Relaxed structures: Zr2VWS8

In a sheet of Zr2VWS8, every S atom was replaced by Se or Te. Each began in the structure of Zr2VWS8, and the atoms and the in-plane lattice relaxed within its symmetry.

A sheet of Zr2VWSe8, spin-polarized, not the ground state, relaxed in PBEsol:
12
Lattice="0 -7.0157 0 6.0658 3.5078 0 0 0 16.234" pbc="T T F"
Se 1.926 -3.508 6.482
Se 5.149 -1.737 6.532
Se 1.955 0 6.455
Se 5.149 1.737 6.532
V 0 -3.508 8.117
Zr 3.033 -1.754 8.117
W 0 0 8.117
Zr 3.033 1.754 8.117
Se 0.916 -5.245 9.702
Se 0.916 -1.771 9.702
Se 4.111 -3.508 9.779
Se 4.14 0 9.752

A sheet of Zr2VWTe8, spin-polarized, not the ground state, unstable to distortion according to a learned potential, relaxed in PBEsol:
12
Lattice="0 -7.3855 0 6.357 3.6927 0 0 0 16.5196" pbc="T T F"
Te 2.039 -3.693 6.415
Te 2.063 0 6.402
Te 5.391 -1.827 6.491
Te 5.391 1.827 6.491
V 0 -3.693 8.26
Zr 3.179 -1.846 8.26
W 0 0 8.26
Zr 3.179 1.846 8.26
Te 0.966 -5.52 10.028
Te 0.966 -1.866 10.028
Te 4.294 -3.693 10.118
Te 4.318 0 10.105

A sheet of Zr2VWSe8, held on the lattice of Zr2VWS8, spin-polarized, relaxed in PBEsol:
12
Lattice="0 -6.7954 0 5.9044 3.3977 0 0 0 16.0013" pbc="T T F"
Se 1.871 -3.398 6.316
Se 1.905 0 6.288
Se 5.006 -1.671 6.373
Se 5.006 1.671 6.373
V 0 -3.398 8.001
Zr 2.952 -1.699 8.001
W 0 0 8.001
Zr 2.952 1.699 8.001
Se 0.898 -5.069 9.629
Se 0.898 -1.726 9.629
Se 3.999 -3.398 9.713
Se 4.034 0 9.685
